Trigonal Ba3CaFe2O9 from first principles

This crystal was built from Ba3CaRu2O9 (P-3m1) by replacing Ru by Fe.

The DFT code relaxed the cell in r2SCAN, with the DFT code's soft PAW datasets, plane waves to 500 eV, Gaussian smearing of 0.1 eV. A copy was also relaxed with the hybrid HSE06 and PBEsol.

Computing times, on virtual CPUs of a shared AMD EPYC server
Method | k-points | One run
r2SCAN | 6×6×4 | 2 min on 1 CPU
PBEsol | 6×6×4 | 70 s on 1 CPU
HSE06 | 6×6×4 | 64 s on 8 CPUs
PBEsol+DMFT (w2dynamics) | 8×8×6 | not given
One run is the wall time to compute the 15-atom cell from scratch, at fixed geometry with those k-points, plus any analysis of its bands, orbitals and charges, which differs between methods. DMFT's k-points and times are for primitive cells, which can have fewer atoms, and one run covers its bands and all the iterations of its loop.

Bulk Ba3CaFe2O9 was computed with parallel spins. At its relaxed geometry under PBEsol, one antiparallel start ends about 30 meV per magnetic atom lower, so the moment, gap and stability given are not the ground state's.

Property | Method and value
Band gap (eV) | r2SCAN gives 0.51, HSE06 gives 1.08, PBEsol gives 0.27
Formation energy (eV/atom) | r2SCAN gives −2.354, HSE06 gives −2.062, PBEsol gives −2.216
Spin moment per atom (μB) | r2SCAN gives 0.40, HSE06 gives 0.40, PBEsol gives 0.40
Volume per atom (Å³) | r2SCAN gives 13.14, HSE06 gives 13.12, PBEsol gives 12.83
Bulk modulus (GPa) | PBEsol gives 123

In r2SCAN the valence edge is mainly O p. The machine-learned potential MACE-MPA-0 disagrees on the bulk modulus, giving 89 GPa. Dynamical mean-field theory (PBEsol+DMFT in w2dynamics; U = 7.2 eV and J = 0.82 eV on Fe d; a static U of 8 eV on O p) describes the paramagnet at 600 K. Such results depend on U and J, and a gap is typically 0.6 eV off. The paramagnet is an insulator, whose states are 13% Fe d just below the gap and 71% just above. It has a gap of about 1.6 eV and unscreened d moments of up to 2.9 μB.

At 0 K, r2SCAN finds it unstable in this magnetic order.

The crystal is trigonal (P-3m1). Its primitive cell in POSCAR format:
Ba3CaFe2O9
1.0
5.6789 0 0
-2.8394 4.9181 0
0 0 7.0553
O Ca Fe Ba
9 1 2 3
Direct
0.5 0 0
0 0.5 0
0.5 0.5 0
0.1831 0.8169 0.6928
0.8169 0.1831 0.3072
0.1831 0.3662 0.6928
0.8169 0.6338 0.3072
0.6338 0.8169 0.6928
0.3662 0.1831 0.3072
0 0 0.5
0.3333 0.6667 0.8336
0.6667 0.3333 0.1664
0 0 0
0.3333 0.6667 0.317
0.6667 0.3333 0.683